Crystal record: CaSnTeO6 (P312)

The starting structure is a calculated one, made by putting other elements into a structure from the Materials Project or the Crystallography Open Database and relaxing it with the learned potential PET-OMat.

Method
VASP relaxed the cell in HSE06, with PBE PAW potentials (O, Ca_sv, Sn_d, Te_GW), a 520 eV cutoff, Gaussian smearing of 0.02 eV, 25% exact exchange screened at 0.2 1/Å, and energies, forces and stresses corrected to twice the k-points along each axis by r2SCAN's change. A copy was also relaxed with r2SCAN (VASP) and the machine-learned potential MACE-MPA-0.

Computing times, on virtual CPUs of a shared Intel Xeon server
Method | k-points | One run
HSE06 (VASP) | 3×3×3 | 7.2 min on 4 CPUs
r2SCAN (VASP) | 6×6×6 | 3.2 min on 1 CPU
mBJ (VASP) | 6×6×6 | 4.1 min on 1 CPU
RS-DDH (VASP) | 3×3×3 | 3.1 min on 4 CPUs
HSE06+BSE (VASP) | 5×5×5 | 10 min on 16 CPUs
MACE-MPA-0 | n/a | under 1 s on 1 CPU
One run is the wall time to compute the 9-atom cell from scratch, at fixed geometry with those k-points, plus any analysis of its bands, orbitals and charges, which differs between methods. One run of RS-DDH (VASP) leaves out the run for its permittivity. Semilocal runs correct the energies, forces and stresses of HSE06 (VASP) for a coarse k-mesh, and a single run's time leaves them out. The time of a method with +BSE in its name includes its semilocal bands and screening, but not the run whose gap it borrows.

Spin-orbit coupling is left out of the properties listed below, though the crystal holds Te. The HSE06 k-mesh is coarse, which can put its gap about 0.05 eV off.

Structure
The crystal is trigonal (P312). Its primitive cell in extended XYZ format, in Å:
9
Lattice="4.5661 0 -2.6363 -4.5661 0 -2.6363 0 5.0409 0" pbc="T T T"
O 1.634 3.599 -1.048
O 2.842 3.599 -3.527
O 0.091 3.599 -3.334
O 1.634 1.442 -4.225
O 2.842 1.442 -1.745
O 0.091 1.442 -1.939
Ca 0 0 0
Sn -1.522 2.52 -2.636
Te 1.522 2.52 -2.636

Properties
Property | Method and value
Band gap (eV) | HSE06 gives 4.67, r2SCAN gives 3.42
Formation energy (eV/atom) | HSE06 gives −1.851, r2SCAN gives −2.001, MACE-MPA-0 gives −1.966
Volume per atom (Å³) | HSE06 gives 13.48, r2SCAN gives 13.48, MACE-MPA-0 gives 14.01
Bulk modulus (GPa) | MACE-MPA-0 gives 96

In HSE06 the gap is indirect; the conduction edge is mainly O p, Te s and O s. Excitons were added by the Bethe-Salpeter equation (HSE06+BSE, in VASP), on r2SCAN bands moved rigidly to the gap of HSE06. In tests, such excitons' binding energies lay 10 to 90% above those of published calculations. The ions are held still. In a polar crystal their screening weakens the real binding, at times severalfold if it is well under 1 eV. The equation's k-mesh and limited bands can put its refractive index 5% off, or 10% near the absorption edge. HSE06's gap is often 1 to 3 eV too narrow in a wide-gap crystal, and about 1 eV in a thin film, which puts the excitons too low by as much, and an index up to 15% too high. In HSE06+BSE, the lowest direct exciton's binding energy is 1.05 eV, the lowest bright exciton's energy is 3.90 eV and the mean refractive index at 589 nm is 1.91. The binding energy counts from the smallest direct gap, and that exciton is bright.

Stability
At 0 K, PBEsol in the program VASP finds no imaginary vibration at the zone centre.